Relaxed structures: CoNi3

Films of CoNi3 with (110) faces were cut to different thicknesses. Each has the bulk's composition, and bare surfaces. Indices refer to the conventional cell of the ordered crystal (P4/mmm). On the cubic axes of the simpler crystal in which Co and Ni aren't told apart, (110) is of the type {100}. The in-plane lattice was held at the bulk's, and all atoms relaxed.

CoNi3 (P4/mmm), spin-polarized, relaxed in PBEsol (VASP):
{"group": "P4/mmm", "cell": {"a": 2.44, "c": 6.961}, "sites": [["Co", "1a", 0, 0, 0], ["Ni", "1b", 0, 0, 0.5], ["Ni", "2h", 0.5, 0.5, 0.2481]]}

The (110) surface of CoNi3 (P4/mmm), 3.5 Å film, spin-polarized, relaxed in PBEsol (VASP):
8
Lattice="6.961 0 0 0 3.4513 0 0 0 14.7257" pbc="T T F"
Ni 3.48 1.726 6.547
Ni 1.747 0 6.558
Ni 5.214 0 6.558
Co 0 1.726 6.595
Co 0 0 8.131
Ni 3.48 0 8.179
Ni 1.747 1.726 8.168
Ni 5.214 1.726 8.168

The (110) surface of CoNi3 (P4/mmm), 5.2 Å film, spin-polarized, relaxed in PBEsol (VASP):
12
Lattice="6.961 0 0 0 3.4513 0 0 0 16.4513" pbc="T T F"
Ni 1.729 0 6.543
Ni 5.232 0 6.543
Co 0 1.726 6.539
Ni 3.48 1.726 6.54
Co 0 0 8.226
Ni 3.48 0 8.226
Ni 1.722 1.726 8.226
Ni 5.239 1.726 8.226
Ni 1.729 0 9.908
Ni 5.232 0 9.908
Co 0 1.726 9.913
Ni 3.48 1.726 9.911

The (110) surface of CoNi3 (P4/mmm), 6.9 Å film, spin-polarized, relaxed in PBEsol (VASP):
16
Lattice="6.961 0 0 0 3.4513 0 0 0 18.177" pbc="T T F"
Ni 1.74 0 6.548
Ni 5.221 0 6.548
Ni 3.48 1.726 6.538
Co 0 1.726 6.56
Co 0 0 8.175
Ni 3.48 0 8.212
Ni 1.727 1.726 8.216
Ni 5.234 1.726 8.216
Ni 1.727 0 9.961
Ni 5.234 0 9.961
Co 0 1.726 10.002
Ni 3.48 1.726 9.965
Co 0 0 11.617
Ni 3.48 0 11.639
Ni 1.74 1.726 11.629
Ni 5.221 1.726 11.629
